Relaxed structures: Ti4ZnN3

The amount of Bi in Ti4ZnN3 was varied, by putting it in place of one Ti atom (6-fold site) in cells of 64 and 16 atoms. In each cell the atoms and the lattice relaxed.

Ti4ZnN3 (P63/mmc), relaxed in PBEsol (our DFT code):
{"group": "P6_3/mmc", "cell": {"a": 2.975, "c": 22.96}, "sites": [["N", "2a", 0, 0, 0], ["N", "4f", "1/3", "2/3", 0.6067], ["Ti", "4e", 0, 0, 0.1544], ["Ti", "4f", "1/3", "2/3", 0.0539], ["Zn", "2c", "1/3", "2/3", 0.25]]}

Ti4ZnN3 (P63/mmc), relaxed in optB88-vdW (VASP):
{"group": "P6_3/mmc", "cell": {"a": 3.008, "c": 23.154}, "sites": [["N", "2a", 0, 0, 0], ["N", "4f", "1/3", "2/3", 0.6069], ["Ti", "4e", 0, 0, 0.1548], ["Ti", "4f", "1/3", "2/3", 0.0539], ["Zn", "2c", "1/3", "2/3", 0.25]]}

Ti4ZnN3 (P63/mmc), relaxed in r2SCAN+SOC (our DFT code):
{"group": "P6_3/mmc", "cell": {"a": 2.994, "c": 23.118}, "sites": [["N", "2a", 0, 0, 0], ["N", "4f", "1/3", "2/3", 0.6065], ["Ti", "4e", 0, 0, 0.1546], ["Ti", "4f", "1/3", "2/3", 0.054], ["Zn", "2c", "1/3", "2/3", 0.25]]}

Ti4ZnN3 (P63/mmc), relaxed in HSE06 (our DFT code):
{"group": "P6_3/mmc", "cell": {"a": 2.981, "c": 23.113}, "sites": [["N", "2a", 0, 0, 0], ["N", "4f", "1/3", "2/3", 0.6058], ["Ti", "4e", 0, 0, 0.1533], ["Ti", "4f", "1/3", "2/3", 0.0538], ["Zn", "2c", "1/3", "2/3", 0.25]]}

Ti4ZnN3 (P63/mmc), relaxed in HISS+SOC (our DFT code):
{"group": "P6_3/mmc", "cell": {"a": 2.97, "c": 23.034}, "sites": [["N", "2a", 0, 0, 0], ["N", "4f", "1/3", "2/3", 0.6058], ["Ti", "4e", 0, 0, 0.1535], ["Ti", "4f", "1/3", "2/3", 0.0538], ["Zn", "2c", "1/3", "2/3", 0.25]]}

Ti4ZnN3 (P63/mmc), relaxed in LDA (SIESTA):
{"group": "P6_3/mmc", "cell": {"a": 2.953, "c": 22.86}, "sites": [["N", "2a", 0, 0, 0], ["N", "4f", "1/3", "2/3", 0.607], ["Ti", "4e", 0, 0, 0.1549], ["Ti", "4f", "1/3", "2/3", 0.0541], ["Zn", "2c", "1/3", "2/3", 0.25]]}

Bi substituting for Ti (6-fold site) in Ti4ZnN3 (P63/mmc), 3.12% Bi, relaxed in r2SCAN (our DFT code):
{"group": "P3m1", "cell": {"a": 6.039, "c": 23.249}, "sites": [["Bi", "1a", 0, 0, 0.0495], ["N", "1a", 0, 0, 0.606], ["N", "1a", 0, 0, 0.891], ["N", "1b", "1/3", "2/3", 0.5006], ["N", "1b", "1/3", "2/3", 0.9997], ["N", "1c", "2/3", "1/3", 0.1076], ["N", "1c", "2/3", "1/3", 0.3953], ["N", "3d", 0.0001, 0.5, 0.606], ["N", "3d", 0.0009, 0.5005, 0.8893], ["N", "3d", 0.1671, 0.3341, 0.3951], ["N", "3d", 0.1762, 0.3523, 0.1143], ["N", "3d", 0.3333, 0.1666, 0.5006], ["N", "3d", 0.356, 0.178, 0.994], ["Ti", "1a", 0, 0, 0.4474], ["Ti", "1b", "1/3", "2/3", 0.1629], ["Ti", "1b", "1/3", "2/3", 0.3469], ["Ti", "1b", "1/3", "2/3", 0.6535], ["Ti", "1b", "1/3", "2/3", 0.8417], ["Ti", "1c", "2/3", "1/3", 0.5538], ["Ti", "1c", "2/3", "1/3", 0.9411], ["Ti", "3d", 0.0008, 0.5004, 0.4472], ["Ti", "3d", 0.1666, 0.3332, 0.5539], ["Ti", "3d", 0.1711, 0.3421, 0.9414], ["Ti", "3d", 0.3318, 0.1659, 0.8424], ["Ti", "3d", 0.3326, 0.1663, 0.3481], ["Ti", "3d", 0.3334, 0.1667, 0.6533], ["Ti", "3d", 0.3393, 0.1696, 0.1576], ["Ti", "3d", 0.5005, 0.001, 0.0562], ["Zn", "1a", 0, 0, 0.2525], ["Zn", "1c", "2/3", "1/3", 0.7478], ["Zn", "3d", 0.1658, 0.3316, 0.7478], ["Zn", "3d", 0.5063, 0.0126, 0.2538]]}

Bi substituting for Ti (6-fold site) in Ti4ZnN3 (P63/mmc), 3.12% Bi, relaxed in PBEsol (our DFT code):
{"group": "P3m1", "cell": {"a": 6.0, "c": 23.098}, "sites": [["Bi", "1a", 0, 0, 0.0497], ["N", "1a", 0, 0, 0.6062], ["N", "1a", 0, 0, 0.8907], ["N", "1b", "1/3", "2/3", 0.5006], ["N", "1b", "1/3", "2/3", 0.9997], ["N", "1c", "2/3", "1/3", 0.1078], ["N", "1c", "2/3", "1/3", 0.3952], ["N", "3d", 0.0001, 0.5, 0.6062], ["N", "3d", 0.0013, 0.5007, 0.8889], ["N", "3d", 0.167, 0.3341, 0.395], ["N", "3d", 0.1761, 0.3521, 0.1147], ["N", "3d", 0.3333, 0.1666, 0.5006], ["N", "3d", 0.3573, 0.1786, 0.9938], ["Ti", "1a", 0, 0, 0.4475], ["Ti", "1b", "1/3", "2/3", 0.1629], ["Ti", "1b", "1/3", "2/3", 0.3473], ["Ti", "1b", "1/3", "2/3", 0.6532], ["Ti", "1b", "1/3", "2/3", 0.8418], ["Ti", "1c", "2/3", "1/3", 0.5538], ["Ti", "1c", "2/3", "1/3", 0.9404], ["Ti", "3d", 0.0008, 0.5004, 0.4473], ["Ti", "3d", 0.1666, 0.3333, 0.5539], ["Ti", "3d", 0.1707, 0.3415, 0.9415], ["Ti", "3d", 0.3315, 0.1658, 0.8424], ["Ti", "3d", 0.3326, 0.1663, 0.3484], ["Ti", "3d", 0.3334, 0.1667, 0.6531], ["Ti", "3d", 0.3395, 0.1697, 0.1575], ["Ti", "3d", 0.5005, 0.0009, 0.056], ["Zn", "1a", 0, 0, 0.2526], ["Zn", "1c", "2/3", "1/3", 0.7478], ["Zn", "3d", 0.1659, 0.3318, 0.7477], ["Zn", "3d", 0.5059, 0.0118, 0.2539]]}

Bi substituting for Ti (6-fold site) in Ti4ZnN3 (P63/mmc), 3.12% Bi, relaxed in r2SCAN+SOC (our DFT code):
{"group": "P3m1", "cell": {"a": 6.038, "c": 23.253}, "sites": [["Bi", "1a", 0, 0, 0.0492], ["N", "1a", 0, 0, 0.606], ["N", "1a", 0, 0, 0.891], ["N", "1b", "1/3", "2/3", 0.5006], ["N", "1b", "1/3", "2/3", 0.9998], ["N", "1c", "2/3", "1/3", 0.1077], ["N", "1c", "2/3", "1/3", 0.3954], ["N", "3d", 0.0001, 0.5, 0.606], ["N", "3d", 0.001, 0.5005, 0.8893], ["N", "3d", 0.1671, 0.3342, 0.3951], ["N", "3d", 0.1765, 0.3529, 0.1146], ["N", "3d", 0.3333, 0.1666, 0.5006], ["N", "3d", 0.3562, 0.1781, 0.9939], ["Ti", "1a", 0, 0, 0.4474], ["Ti", "1b", "1/3", "2/3", 0.1632], ["Ti", "1b", "1/3", "2/3", 0.3468], ["Ti", "1b", "1/3", "2/3", 0.6535], ["Ti", "1b", "1/3", "2/3", 0.8417], ["Ti", "1c", "2/3", "1/3", 0.5538], ["Ti", "1c", "2/3", "1/3", 0.941], ["Ti", "3d", 0.0009, 0.5004, 0.4472], ["Ti", "3d", 0.1666, 0.3332, 0.5539], ["Ti", "3d", 0.1711, 0.3422, 0.9413], ["Ti", "3d", 0.3317, 0.1659, 0.8423], ["Ti", "3d", 0.3326, 0.1663, 0.3481], ["Ti", "3d", 0.3334, 0.1667, 0.6533], ["Ti", "3d", 0.3388, 0.1694, 0.1576], ["Ti", "3d", 0.5004, 0.0008, 0.0563], ["Zn", "1a", 0, 0, 0.2526], ["Zn", "1c", "2/3", "1/3", 0.7478], ["Zn", "3d", 0.1658, 0.3315, 0.7478], ["Zn", "3d", 0.5067, 0.0133, 0.2538]]}

Bi substituting for Ti (6-fold site) in Ti4ZnN3 (P63/mmc), 3.12% Bi, relaxed in HSE06 (our DFT code):
{"group": "P3m1", "cell": {"a": 6.014, "c": 23.25}, "sites": [["Bi", "1a", 0, 0, 0.0487], ["N", "1a", 0, 0, 0.6052], ["N", "1a", 0, 0, 0.8918], ["N", "1b", "1/3", "2/3", 0.5006], ["N", "1b", "1/3", "2/3", 0.9996], ["N", "1c", "2/3", "1/3", 0.107], ["N", "1c", "2/3", "1/3", 0.3962], ["N", "3d", 0, 0.5, 0.6052], ["N", "3d", 0.0008, 0.5004, 0.89], ["N", "3d", 0.167, 0.3339, 0.396], ["N", "3d", 0.1762, 0.3524, 0.1138], ["N", "3d", 0.3333, 0.1667, 0.5006], ["N", "3d", 0.3569, 0.1784, 0.994], ["Ti", "1a", 0, 0, 0.4477], ["Ti", "1b", "1/3", "2/3", 0.1615], ["Ti", "1b", "1/3", "2/3", 0.3485], ["Ti", "1b", "1/3", "2/3", 0.652], ["Ti", "1b", "1/3", "2/3", 0.8431], ["Ti", "1c", "2/3", "1/3", 0.5536], ["Ti", "1c", "2/3", "1/3", 0.9412], ["Ti", "3d", 0.0009, 0.5005, 0.4474], ["Ti", "3d", 0.1666, 0.3332, 0.5537], ["Ti", "3d", 0.1712, 0.3424, 0.9415], ["Ti", "3d", 0.3316, 0.1658, 0.8436], ["Ti", "3d", 0.3324, 0.1662, 0.3495], ["Ti", "3d", 0.3334, 0.1667, 0.6518], ["Ti", "3d", 0.3408, 0.1704, 0.1561], ["Ti", "3d", 0.5014, 0.0028, 0.0562], ["Zn", "1a", 0, 0, 0.2524], ["Zn", "1c", "2/3", "1/3", 0.7478], ["Zn", "3d", 0.1663, 0.3326, 0.7477], ["Zn", "3d", 0.5044, 0.0089, 0.2539]]}

Bi substituting for Ti (6-fold site) in Ti4ZnN3 (P63/mmc), 12.5% Bi, relaxed in r2SCAN (our DFT code):
16
Lattice="3.0507 0 0 -1.5253 2.6419 0 0 0 25.0591" pbc="T T T"
Bi 1.418 2.59 1.146
N 1.418 0.829 3.927
Ti 1.418 2.59 4.645
Zn -0.107 1.71 6.973
Ti 1.418 2.59 9.159
N 1.418 0.829 10.261
Ti -0.107 1.71 11.458
N 1.418 2.59 12.693
Ti 1.418 0.829 13.928
N -0.107 1.71 15.129
Ti 1.418 2.59 16.222
Zn 1.418 0.829 18.411
Ti 1.418 2.59 20.602
N -0.107 1.71 21.689
Ti 1.418 0.829 22.961
N 1.418 2.59 24.005

Bi substituting for Ti (6-fold site) in Ti4ZnN3 (P63/mmc), 12.5% Bi, relaxed in PBEsol (our DFT code):
16
Lattice="3.0307 0 0 -1.5153 2.6246 0 0 0 24.7895" pbc="T T T"
Bi 1.409 2.573 1.2
N 1.409 0.824 3.836
Ti 1.409 2.573 4.571
Zn -0.106 1.699 6.872
Ti 1.409 2.573 9.042
N 1.409 0.824 10.124
Ti -0.106 1.699 11.321
N 1.409 2.573 12.545
Ti 1.409 0.824 13.769
N -0.106 1.699 14.968
Ti 1.409 2.573 16.044
Zn 1.409 0.824 18.223
Ti 1.409 2.573 20.403
N -0.106 1.699 21.474
Ti 1.409 0.824 22.739
N 1.409 2.573 23.785

Bi substituting for Ti (6-fold site) in Ti4ZnN3 (P63/mmc), 12.5% Bi, relaxed in optB88-vdW (VASP):
16
Lattice="3.0679 0 0 -1.5339 2.6569 0 0 0 25.0142" pbc="T T T"
Bi 1.426 2.605 1.212
N 1.426 0.834 3.9
Ti 1.426 2.605 4.632
Zn -0.108 1.719 6.945
Ti 1.426 2.605 9.124
N 1.426 0.834 10.217
Ti -0.108 1.719 11.428
N 1.426 2.605 12.662
Ti 1.426 0.834 13.896
N -0.108 1.719 15.11
Ti 1.426 2.605 16.195
Zn 1.426 0.834 18.38
Ti 1.426 2.605 20.568
N -0.108 1.719 21.646
Ti 1.426 0.834 22.937
N 1.426 2.605 23.974

Bi substituting for Ti (6-fold site) in Ti4ZnN3 (P63/mmc), 12.5% Bi, relaxed in r2SCAN+SOC (our DFT code):
16
Lattice="3.0503 0 0 -1.5251 2.6416 0 0 0 25.1636" pbc="T T T"
Bi 1.418 2.59 1.126
N 1.418 0.829 3.991
Ti 1.418 2.59 4.699
Zn -0.107 1.71 7.035
Ti 1.418 2.59 9.22
N 1.418 0.829 10.324
Ti -0.107 1.71 11.52
N 1.418 2.59 12.756
Ti 1.418 0.829 13.991
N -0.107 1.71 15.192
Ti 1.418 2.59 16.286
Zn 1.418 0.829 18.472
Ti 1.418 2.59 20.659
N -0.107 1.71 21.744
Ti 1.418 0.829 23.026
N 1.418 2.59 24.058

Bi substituting for Ti (6-fold site) in Ti4ZnN3 (P63/mmc), 12.5% Bi, relaxed in HSE06 (our DFT code):
16
Lattice="3.0363 0 0 -1.5181 2.6295 0 0 0 25.1272" pbc="T T T"
Bi 1.412 2.578 1.129
N 1.412 0.825 3.926
Ti 1.412 2.578 4.635
Zn -0.107 1.702 6.996
Ti 1.412 2.578 9.222
N 1.412 0.825 10.316
Ti -0.107 1.702 11.495
N 1.412 2.578 12.728
Ti 1.412 0.825 13.963
N -0.107 1.702 15.146
Ti 1.412 2.578 16.231
Zn 1.412 0.825 18.456
Ti 1.412 2.578 20.685
N -0.107 1.702 21.768
Ti 1.412 0.825 23.028
N 1.412 2.578 24.066

Bi substituting for Ti (6-fold site) in Ti4ZnN3 (P63/mmc), 12.5% Bi, relaxed in HISS+SOC (our DFT code):
16
Lattice="3.024 0 0 -1.512 2.6188 0 0 0 25.1332" pbc="T T T"
Bi 1.406 2.568 1.095
N 1.406 0.822 3.962
Ti 1.406 2.568 4.659
Zn -0.106 1.695 7.021
Ti 1.406 2.568 9.241
N 1.406 0.822 10.339
Ti -0.106 1.695 11.512
N 1.406 2.568 12.742
Ti 1.406 0.822 13.973
N -0.106 1.695 15.153
Ti 1.406 2.568 16.238
Zn 1.406 0.822 18.449
Ti 1.406 2.568 20.664
N -0.106 1.695 21.749
Ti 1.406 0.822 23.01
N 1.406 2.568 24.033

Bi substituting for Ti (6-fold site) in Ti4ZnN3 (P63/mmc), 12.5% Bi, relaxed in LDA (SIESTA):
16
Lattice="3.0115 0 0 -1.5058 2.608 0 0 0 24.5882" pbc="T T T"
Bi 1.4 2.557 1.24
N 1.4 0.818 3.802
Ti 1.4 2.557 4.546
Zn -0.106 1.688 6.806
Ti 1.4 2.557 8.946
N 1.4 0.818 10.023
Ti -0.106 1.688 11.219
N 1.4 2.557 12.437
Ti 1.4 0.818 13.656
N -0.106 1.688 14.853
Ti 1.4 2.557 15.926
Zn 1.4 0.818 18.075
Ti 1.4 2.557 20.225
N -0.106 1.688 21.294
Ti 1.4 0.818 22.563
N 1.4 2.557 23.592
